Relaxed structures: Ca2WN2

Biaxial strain was applied to Ca2WN2 in the (100) plane. Positive strain is tensile. Indices refer to the conventional cell of the ordered crystal (C2/m). The atoms and the rest of the lattice relaxed, so that the only stress is the imposed one.

Ca2WN2 (C2/m), relaxed in PBE (VASP):
{"group": "C2/m", "cell": {"a": 11.037, "b": 5.168, "c": 6.611, "beta": 116.98}, "sites": [["Ca", "4i", 0.025, 0, 0.7682], ["Ca", "4i", 0.178, 0.5, 0.6291], ["N", "4i", 0.0017, 0.5, 0.7826], ["N", "4i", 0.1836, 0, 0.6156], ["W", "4i", 0.1439, 0.5, 0.1304]]}

Ca2WN2 (C2/m), -1.5% biaxial strain in the (100) plane, relaxed in PBE (VASP):
{"group": "C2/m", "cell": {"a": 11.034, "b": 5.091, "c": 6.512, "beta": 116.31}, "sites": [["Ca", "4i", 0.0243, 0, 0.7672], ["Ca", "4i", 0.1782, 0.5, 0.6295], ["N", "4i", 0.0014, 0.5, 0.7805], ["N", "4i", 0.1849, 0, 0.6174], ["W", "4i", 0.1437, 0.5, 0.1278]]}

Ca2WN2 (C2/m), +1.5% biaxial strain in the (100) plane, relaxed in PBE (VASP):
{"group": "C2/m", "cell": {"a": 11.05, "b": 5.246, "c": 6.71, "beta": 117.66}, "sites": [["Ca", "4i", 0.0259, 0, 0.7692], ["Ca", "4i", 0.1779, 0.5, 0.6289], ["N", "4i", 0.002, 0.5, 0.7847], ["N", "4i", 0.1822, 0, 0.6139], ["W", "4i", 0.1441, 0.5, 0.1331]]}

Ca2WN2 (C2/m), +3% biaxial strain in the (100) plane, relaxed in PBE (VASP):
{"group": "C2/m", "cell": {"a": 11.07, "b": 5.323, "c": 6.809, "beta": 118.37}, "sites": [["Ca", "4i", 0.0269, 0, 0.7701], ["Ca", "4i", 0.1779, 0.5, 0.6286], ["N", "4i", 0.0022, 0.5, 0.7866], ["N", "4i", 0.1809, 0, 0.6121], ["W", "4i", 0.1443, 0.5, 0.1359]]}

Ca2WN2 (C2/m), +3% biaxial strain in the (100) plane, other dimensions held, relaxed in PBE (VASP):
{"group": "C2/m", "cell": {"a": 11.105, "b": 5.323, "c": 6.809, "beta": 117.65}, "sites": [["Ca", "4i", 0.0263, 0, 0.7691], ["Ca", "4i", 0.1781, 0.5, 0.6279], ["N", "4i", 0.0028, 0.5, 0.7872], ["N", "4i", 0.1834, 0, 0.6158], ["W", "4i", 0.1435, 0.5, 0.135]]}
